Relaxed structures: Mn3Ge

In Mn3Ge, every Ge atom was replaced by Si, Co or Pb. Each began in the structure of Mn3Ge, and the atoms and the lattice relaxed within its symmetry.

Mn3Ge (P63/mmc), spin-polarized, relaxed in vdW-DF2 (VASP):
{"group": "P6_3/mmc", "cell": {"a": 5.275, "c": 4.261}, "sites": [["Ge", "2d", "1/3", "2/3", 0.75], ["Mn", "6h", 0.1595, 0.319, 0.25]]}

Mn3Ge (P63/mmc), spin-polarized, relaxed in r2SCAN-L (VASP):
{"group": "P6_3/mmc", "cell": {"a": 5.15, "c": 4.18}, "sites": [["Ge", "2d", "1/3", "2/3", 0.75], ["Mn", "6h", 0.1605, 0.3211, 0.25]]}

Mn3Si (P63/mmc), spin-polarized, not the ground state, relaxed in vdW-DF2 (VASP):
{"group": "P6_3/mmc", "cell": {"a": 5.156, "c": 4.173}, "sites": [["Mn", "6h", 0.1638, 0.3276, 0.25], ["Si", "2d", "1/3", "2/3", 0.75]]}

Mn3Si (P63/mmc), spin-polarized, not the ground state, relaxed in HSE06 (our DFT code) (doubtful):
{"group": "P6_3/mmc", "cell": {"a": 5.613, "c": 4.471}, "sites": [["Mn", "6h", 0.1703, 0.3405, 0.25], ["Si", "2d", "1/3", "2/3", 0.75]]}

Mn3Co (P63/mmc), relaxed in PBEsol (our DFT code):
{"group": "P6_3/mmc", "cell": {"a": 4.905, "c": 3.896}, "sites": [["Co", "2d", "1/3", "2/3", 0.75], ["Mn", "6h", 0.1624, 0.3247, 0.25]]}

Mn3Co (P63/mmc), relaxed in vdW-DF2 (VASP):
{"group": "P6_3/mmc", "cell": {"a": 5.067, "c": 4.015}, "sites": [["Co", "2d", "1/3", "2/3", 0.75], ["Mn", "6h", 0.1616, 0.3232, 0.25]]}

Mn3Pb (P63/mmc), spin-polarized, relaxed in AM05 (VASP):
{"group": "P6_3/mmc", "cell": {"a": 5.49, "c": 4.263}, "sites": [["Mn", "6h", 0.1449, 0.2899, 0.25], ["Pb", "2d", "1/3", "2/3", 0.75]]}

Mn3Pb (P63/mmc), spin-polarized, relaxed in vdW-DF2 (VASP):
{"group": "P6_3/mmc", "cell": {"a": 5.918, "c": 4.365}, "sites": [["Mn", "6h", 0.1339, 0.2678, 0.25], ["Pb", "2d", "1/3", "2/3", 0.75]]}

Mn3Si (P63/mmc), held on the lattice of Mn3Ge, spin-polarized, relaxed in vdW-DF2 (VASP):
{"group": "P6_3/mmc", "cell": {"a": 5.276, "c": 4.262}, "sites": [["Mn", "6h", 0.1627, 0.3254, 0.25], ["Si", "2d", "1/3", "2/3", 0.75]]}

Mn3Si (P63/mmc), held on the lattice of Mn3Ge, spin-polarized, relaxed in HSE06 (our DFT code) (doubtful):
{"group": "P6_3/mmc", "cell": {"a": 5.75, "c": 4.595}, "sites": [["Mn", "6h", 0.1698, 0.3395, 0.25], ["Si", "2d", "1/3", "2/3", 0.75]]}
